Crystal record: CaHgOS (P63mc)

The starting structure is that of CaZnOS (P6_3mc), with Zn replaced by Hg.

Our DFT code relaxed the cell in r2SCAN, with our DFT code's soft PAW datasets, plane waves to 500 eV, Gaussian smearing of 0.02 eV. That geometry also served for G0W0@PBE (VASP). A copy was also relaxed with PBEsol (our DFT code) and the machine-learned potential SevenNet-0.

Computing times, on virtual CPUs of a shared Intel Xeon (Granite Rapids) server
Method | k-points | One run
r2SCAN (our DFT code) | 7×7×2 | 24 s on 1 CPU
r2SCAN (VASP) | 7×7×2 | not given
PBEsol (our DFT code) | 7×7×2 | 14 s on 1 CPU
mBJ (VASP) | 7×7×2 | not given
HSE06@PBE (GPAW) | 4×4×1 | not given
G0W0@PBE (VASP) | 3×3×1 | not given
SevenNet-0 | n/a | under 1 s on 1 CPU
One run is the wall time to compute the 8-atom cell from scratch, at fixed geometry with those k-points, plus any analysis of its bands, orbitals and charges, which differs between methods.

The G0W0@PBE gap is rough, as its k-mesh is coarse. Spin-orbit coupling is left out of the properties listed below, though the crystal holds Hg. The formation energy's elemental references include the S8 molecule.

Property | r2SCAN | G0W0@PBE | PBEsol | SevenNet-0
Band gap (eV) | 1.16 | 1.55 | 0.75 | n/a
Formation energy (eV/atom) | −1.578 | n/a | −1.473 | −1.405
Volume per atom (Å³) | 19.86 | n/a | 19.40 | 20.53
Bulk modulus (GPa) | n/a | n/a | 69 | 68
Harmonic-mean electron mass (m_e) | 0.216 | n/a | 0.165 | n/a
Harmonic-mean hole mass (m_e) | 0.48 | n/a | 0.38 | n/a
Shear modulus (GPa) | n/a | n/a | 20 | 28

In r2SCAN the gap is direct; the valence edge is mainly S p. mBJ in the program VASP disagrees on the harmonic-mean hole mass, giving 0.77 m_e.

At 0 K, r2SCAN finds no imaginary vibration at the zone centre.

The crystal is hexagonal, P63mc (No. 186), with a = 3.852 Å, c = 12.365 Å. Its sites are O 2a (0, 0, 0.1781); S 2b (1/3, 2/3, 0.3961); Ca 2b (2/3, 1/3, 0.2340); Hg 2a (0, 0, 0.0041). Ca has 3 O at 2.33 and 3 S at 2.99 Å; Hg has 1 O at 2.15 and 3 S at 2.59 Å.